Relaxed structures: SiC

One point defect at a time was put into SiC: C vacancy; Si vacancy; Li interstitial. The perfect cell has 32 atoms. Its lattice was held, and the atoms relaxed.

A neutral C vacancy in SiC (F-43m), 32-atom cell, spin-polarized, relaxed in r2SCAN (VASP):
{"group": "I-43m", "cell": {"a": 8.71}, "sites": [["C", "6b", 0, 0, 0.5], ["C", "24g", 0.0009, 0.25, 0.25], ["Si", "8c", 0.1241, 0.1241, 0.8759], ["Si", "24g", 0.1251, 0.1251, 0.3748]]}

A neutral Si vacancy in SiC (F-43m), 32-atom cell, spin-polarized, relaxed in r2SCAN (VASP):
{"group": "I-43m", "cell": {"a": 8.71}, "sites": [["C", "8c", 0.1364, 0.1364, 0.1364], ["C", "24g", 0.1245, 0.3752, 0.3752], ["Si", "6b", 0, 0, 0.5], ["Si", "24g", 0.0022, 0.2495, 0.7505]]}

A neutral Si vacancy in SiC (F-43m), 32-atom cell, spin-polarized, relaxed in PBEsol (VASP):
{"group": "I-43m", "cell": {"a": 8.718}, "sites": [["C", "8c", 0.1357, 0.1357, 0.1357], ["C", "24g", 0.1244, 0.3751, 0.3751], ["Si", "6b", 0, 0, 0.5], ["Si", "24g", 0.0023, 0.2494, 0.7506]]}

A neutral Li interstitial in SiC (F-43m), 32-atom cell, spin-polarized, relaxed in r2SCAN (VASP):
{"group": "I-43m", "cell": {"a": 8.71}, "sites": [["C", "8c", 0.1254, 0.1254, 0.8746], ["C", "24g", 0.1233, 0.374, 0.626], ["Li", "2a", 0, 0, 0], ["Si", "8c", 0.2497, 0.2497, 0.2497], ["Si", "12d", 0, 0.25, 0.5], ["Si", "12e", 0, 0, 0.2593]]}

A neutral Li interstitial in SiC (F-43m), 32-atom cell, spin-polarized, relaxed in PBEsol (VASP):
{"group": "I-43m", "cell": {"a": 8.718}, "sites": [["C", "8c", 0.1253, 0.1253, 0.8747], ["C", "24g", 0.1233, 0.3739, 0.6261], ["Li", "2a", 0, 0, 0], ["Si", "8c", 0.2498, 0.2498, 0.2498], ["Si", "12d", 0, 0.25, 0.5], ["Si", "12e", 0, 0, 0.2592]]}
